Crystal record: BaNiP2O7 (P-1)

The starting structure is that of BaCuP2O7 (P-1), with Cu replaced by Ni.

VASP relaxed the atoms and the lattice in PBE+U, with PBE PAW potentials (O, P, Ni_pv, Ba_sv_GW), a 520 eV cutoff, Gaussian smearing of 0.05 eV, U = 6.2 eV on Ni d and 4×3×3 k-points along the computed cell's own vectors. r2SCAN was run once at that geometry, with no U, from the same starting spins. The spins are collinear and spin–orbit coupling is left out, so no moment has an orbital part. An atom's moment is the part within a sphere round it, so the atoms' moments needn't add up to the cell's. In a test, such moments on V to Ni lay typically 0.2 to 0.4 μB from measured ordered moments. In a test, a search of spin orders like the one below ended with antiparallel spins for three in four known antiferromagnets, and with parallel ones for seven in eight ferromagnets.

Computing times, on virtual CPUs of a shared server
Method | k-points | Work | Runs | Total CPU time
PBE+U (VASP) | 4×3×3 | 1 cell of 22 atoms, relaxed | 3 | 1.8 h
r2SCAN (VASP) | 4×3×3 | 1 cell of 22 atoms, fixed geometry | 1 | 58 min
A total includes any relaxation, mostly from another method's geometry, and further runs for band edges, spin states, other properties or references, whose cells and meshes can differ.

The PBE+U formation energy is against the pure elements, each relaxed by the same method but with no U on Ni. It includes the fitted corrections of Wang et al. (2021) that the Materials Project uses: −0.687 eV for each O and −2.541 eV for each Ni. In a test on known compounds, such values lay typically 0.05 eV per atom from measured enthalpies, and over 0.18 in one case of ten. It doesn't show whether the crystal is stable against other compounds.

The crystal is triclinic, P-1 (No. 2), with a = 5.337 Å, b = 7.479 Å, c = 7.661 Å, α = 102.4°, β = 92.1°, γ = 95.2°. These and the sites are of the conventional cell, and the computed one has 22 atoms.

Element | Site | Position | Spin moment in PBE+U (μB) | Spin moment in r2SCAN (μB)
O | 2i | 0.1082, 0.3509, 0.4092 | 0.05 | 0.08
O | 2i | 0.2061, 0.0346, 0.2492 | 0.01 | 0.01
O | 2i | 0.5685, 0.2777, 0.3907 | 0.02 | 0.04
O | 2i | 0.2708, 0.1309, 0.5851 | 0.00 | 0.00
O | 2i | 0.4263, 0.6213, 0.2099 | 0.02 | 0.04
O | 2i | 0.3019, 0.1514, 0.9206 | 0.00 | 0.01
O | 2i | 0.0951, 0.3941, 0.7977 | 0.02 | 0.03
P | 2i | 0.2944, 0.1975, 0.3970 | 0.00 | 0.00
P | 2i | 0.3136, 0.2698, 0.7820 | 0.00 | 0.00
Ni | 2i | 0.1772, 0.6221, 0.4025 | 1.82 | 1.72
Ba | 2i | 0.8068, 0.2201, 0.0643 | 0.00 | 0.00

Property | Method and value
Net spin moment of the 22-atom cell | PBE+U gives 4.00 μB, r2SCAN gives 4.00 μB
Formation energy | PBE+U gives −2.762 eV/atom
Volume | PBE+U gives 13.50 Å³ per atom

In PBE+U the state given has parallel spins, and a gap at the computed k-points. Its spins started with sizes of 3 μB on Ni. The crystal was first relaxed from a start with parallel spins, and one other pattern of signs was then tried at that geometry. The first state is the one given. The other had antiparallel spins that cancel, and lay within 1 meV per atom of Ni of it, above or below. So small a difference leaves the true order open. The relaxation kept the symmetry of the atoms and their starting spins. Any distortions of under 0.02 Å were then averaged out.